Relaxed structures: Li2AlGaTe4

In Li2AlGaTe4, a fraction x of the Te atoms was replaced by Se. Every composition used one cell of 16 atoms with 8 of these sites, and the atoms and the lattice relaxed.

Li2AlGaTe4 (Pc), relaxed in PBEsol (GPAW):
{"group": "Pc", "cell": {"a": 7.384, "b": 8.976, "c": 7.385, "beta": 105.2}, "sites": [["Al", "2a", 0.0003, 0.1258, 0.9998], ["Ga", "2a", 0.4997, 0.376, 0], ["Li", "2a", 0.5014, 0.1244, 0.5018], ["Li", "2a", 0.9984, 0.3748, 0.4985], ["Te", "2a", 0.3671, 0.1338, 0.1188], ["Te", "2a", 0.3814, 0.3822, 0.6327], ["Te", "2a", 0.8674, 0.3679, 0.1158], ["Te", "2a", 0.8844, 0.1167, 0.6327]]}

Li2AlGaTe2Se2 (P1), relaxed in r2SCAN (VASP):
16
Lattice="2.0902 -6.7912 -0.0727 -7.0984 -0.284 -0.0734 -0.0849 -0.1189 -8.6717" pbc="T T T"
Ga -2.544 -3.684 -8.742
Li -6.982 -0.531 -8.742
Se -2.597 -6.127 -8.635
Al -1.592 -6.977 -6.621
Te 0.861 -6.096 -6.551
Te -3.717 -2.797 -6.589
Li 0.77 -3.364 -6.539
Se -2.739 -6.312 -4.605
Li -2.333 -3.75 -4.408
Al -7.074 -0.393 -4.411
Se -0.067 -2.511 -4.225
Li -1.682 -6.802 -2.281
Te 0.938 -5.998 -2.262
Ga 0.979 -3.392 -2.196
Te -3.677 -2.757 -2.231
Se -0.186 -2.688 -0.175

Li2AlGaTeSe3 (P1), relaxed in r2SCAN (VASP):
16
Lattice="2.0464 -6.7059 -0.0917 -6.8874 -0.2602 0.0094 0.0148 -0.1112 -8.492" pbc="T T T"
Se -2.411 -6.028 -8.476
Li -6.776 -0.441 -8.325
Al -1.363 -6.819 -6.472
Se 0.903 -6.036 -6.38
Li 0.842 -3.486 -6.407
Te -3.509 -2.715 -6.445
Se -2.556 -6.172 -4.485
Al -6.842 -0.335 -4.332
Se -0.018 -2.472 -4.192
Li -2.315 -3.617 -4.139
Te 0.974 -5.902 -2.252
Ga -5.829 -3.568 -2.166
Se -3.556 -2.736 -2.108
Li -3.632 -0.19 -2.125
Se -0.13 -2.617 -0.17
Ga -2.392 -3.485 -0.12

Li2AlGaSe4 (Pc), relaxed in r2SCAN (VASP):
{"group": "Pc", "cell": {"a": 6.804, "b": 8.301, "c": 6.805, "beta": 104.84}, "sites": [["Al", "2a", 0.0003, 0.1256, 0.0005], ["Ga", "2a", 0.5, 0.3755, 0.999], ["Li", "2a", 0.5019, 0.1222, 0.5014], ["Li", "2a", 0.9974, 0.3727, 0.4989], ["Se", "2a", 0.363, 0.136, 0.1165], ["Se", "2a", 0.3838, 0.3833, 0.633], ["Se", "2a", 0.8664, 0.3649, 0.113], ["Se", "2a", 0.8872, 0.1123, 0.6376]]}
